Relaxed structures: InTaO4

A uniaxial stress strained InTaO4 along [010]. Positive strain is tensile. The atoms and the rest of the lattice relaxed, so that the only stress is the imposed one.

InTaO4 (P2/c), relaxed in r2SCAN+SOC:
{"group": "P2/c", "cell": {"a": 4.841, "b": 5.798, "c": 5.167, "beta": 91.32}, "sites": [["In", "2e", 0, 0.1771, 0.75], ["O", "4g", 0.2404, 0.1203, 0.0994], ["O", "4g", 0.2857, 0.3969, 0.5633], ["Ta", "2f", 0.5, 0.3268, 0.25]]}

InTaO4 (P2/c), -1% uniaxial strain along [010], relaxed in r2SCAN:
{"group": "P2/c", "cell": {"a": 4.867, "b": 5.741, "c": 5.175, "beta": 91.39}, "sites": [["In", "2e", 0, 0.1785, 0.75], ["O", "4g", 0.2401, 0.119, 0.0988], ["O", "4g", 0.2862, 0.3968, 0.5625], ["Ta", "2f", 0.5, 0.3256, 0.25]]}

InTaO4 (P2/c), -1% uniaxial strain along [010], relaxed in PBEsol:
{"group": "P2/c", "cell": {"a": 4.863, "b": 5.744, "c": 5.168, "beta": 91.34}, "sites": [["In", "2e", 0, 0.1783, 0.75], ["O", "4g", 0.24, 0.119, 0.099], ["O", "4g", 0.2864, 0.3974, 0.5631], ["Ta", "2f", 0.5, 0.3264, 0.25]]}

InTaO4 (P2/c), -1% uniaxial strain along [010], relaxed in r2SCAN+SOC:
{"group": "P2/c", "cell": {"a": 4.866, "b": 5.74, "c": 5.174, "beta": 91.4}, "sites": [["In", "2e", 0, 0.1786, 0.75], ["O", "4g", 0.2401, 0.119, 0.0989], ["O", "4g", 0.2862, 0.3968, 0.5624], ["Ta", "2f", 0.5, 0.3256, 0.25]]}

InTaO4 (P2/c), -0.5% uniaxial strain along [010], relaxed in r2SCAN:
{"group": "P2/c", "cell": {"a": 4.854, "b": 5.77, "c": 5.172, "beta": 91.36}, "sites": [["In", "2e", 0, 0.1778, 0.75], ["O", "4g", 0.2402, 0.1196, 0.0991], ["O", "4g", 0.2859, 0.3968, 0.5629], ["Ta", "2f", 0.5, 0.3262, 0.25]]}

InTaO4 (P2/c), -0.5% uniaxial strain along [010], relaxed in PBEsol:
{"group": "P2/c", "cell": {"a": 4.85, "b": 5.773, "c": 5.165, "beta": 91.31}, "sites": [["In", "2e", 0, 0.1775, 0.75], ["O", "4g", 0.2402, 0.1196, 0.0992], ["O", "4g", 0.286, 0.3975, 0.5635], ["Ta", "2f", 0.5, 0.3271, 0.25]]}

InTaO4 (P2/c), -0.5% uniaxial strain along [010], relaxed in r2SCAN+SOC:
{"group": "P2/c", "cell": {"a": 4.854, "b": 5.769, "c": 5.17, "beta": 91.36}, "sites": [["In", "2e", 0, 0.1778, 0.75], ["O", "4g", 0.2402, 0.1197, 0.0992], ["O", "4g", 0.286, 0.3969, 0.5628], ["Ta", "2f", 0.5, 0.3262, 0.25]]}

InTaO4 (P2/c), +0.5% uniaxial strain along [010], relaxed in r2SCAN:
{"group": "P2/c", "cell": {"a": 4.83, "b": 5.828, "c": 5.165, "beta": 91.28}, "sites": [["In", "2e", 0, 0.1764, 0.75], ["O", "4g", 0.2405, 0.1209, 0.0996], ["O", "4g", 0.2853, 0.397, 0.5638], ["Ta", "2f", 0.5, 0.3274, 0.25]]}

InTaO4 (P2/c), +0.5% uniaxial strain along [010], relaxed in PBEsol:
{"group": "P2/c", "cell": {"a": 4.825, "b": 5.831, "c": 5.158, "beta": 91.24}, "sites": [["In", "2e", 0, 0.1761, 0.75], ["O", "4g", 0.2405, 0.1209, 0.0997], ["O", "4g", 0.2854, 0.3977, 0.5643], ["Ta", "2f", 0.5, 0.3283, 0.25]]}

InTaO4 (P2/c), +0.5% uniaxial strain along [010], relaxed in r2SCAN+SOC:
{"group": "P2/c", "cell": {"a": 4.829, "b": 5.827, "c": 5.163, "beta": 91.28}, "sites": [["In", "2e", 0, 0.1764, 0.75], ["O", "4g", 0.2405, 0.1209, 0.0996], ["O", "4g", 0.2854, 0.397, 0.5637], ["Ta", "2f", 0.5, 0.3274, 0.25]]}

InTaO4 (P2/c), +1% uniaxial strain along [010], relaxed in r2SCAN:
{"group": "P2/c", "cell": {"a": 4.818, "b": 5.857, "c": 5.161, "beta": 91.24}, "sites": [["In", "2e", 0, 0.1757, 0.75], ["O", "4g", 0.2407, 0.1215, 0.0998], ["O", "4g", 0.285, 0.3971, 0.5642], ["Ta", "2f", 0.5, 0.328, 0.25]]}

InTaO4 (P2/c), +1% uniaxial strain along [010], relaxed in PBEsol:
{"group": "P2/c", "cell": {"a": 4.813, "b": 5.86, "c": 5.154, "beta": 91.21}, "sites": [["In", "2e", 0, 0.1754, 0.75], ["O", "4g", 0.2406, 0.1215, 0.0999], ["O", "4g", 0.2851, 0.3978, 0.5648], ["Ta", "2f", 0.5, 0.3289, 0.25]]}

InTaO4 (P2/c), +1% uniaxial strain along [010], relaxed in r2SCAN+SOC:
{"group": "P2/c", "cell": {"a": 4.817, "b": 5.856, "c": 5.159, "beta": 91.25}, "sites": [["In", "2e", 0, 0.1758, 0.75], ["O", "4g", 0.2407, 0.1215, 0.0998], ["O", "4g", 0.2851, 0.3971, 0.5641], ["Ta", "2f", 0.5, 0.328, 0.25]]}

InTaO4 (P2/c), +1% uniaxial strain along [010], other dimensions held, relaxed in r2SCAN:
{"group": "P2/c", "cell": {"a": 4.842, "b": 5.857, "c": 5.168, "beta": 91.32}, "sites": [["In", "2e", 0, 0.176, 0.75], ["O", "4g", 0.2404, 0.122, 0.1], ["O", "4g", 0.286, 0.3965, 0.5641], ["Ta", "2f", 0.5, 0.3279, 0.25]]}

InTaO4 (P2/c), +1% uniaxial strain along [010], other dimensions held, relaxed in PBEsol:
{"group": "P2/c", "cell": {"a": 4.837, "b": 5.86, "c": 5.161, "beta": 91.27}, "sites": [["In", "2e", 0, 0.1757, 0.75], ["O", "4g", 0.2403, 0.1221, 0.1002], ["O", "4g", 0.2862, 0.3972, 0.5648], ["Ta", "2f", 0.5, 0.3289, 0.25]]}

InTaO4 (P2/c), +1% uniaxial strain along [010], other dimensions held, relaxed in r2SCAN+SOC:
{"group": "P2/c", "cell": {"a": 4.841, "b": 5.856, "c": 5.167, "beta": 91.32}, "sites": [["In", "2e", 0, 0.1761, 0.75], ["O", "4g", 0.2404, 0.1221, 0.1], ["O", "4g", 0.2861, 0.3966, 0.564], ["Ta", "2f", 0.5, 0.3279, 0.25]]}
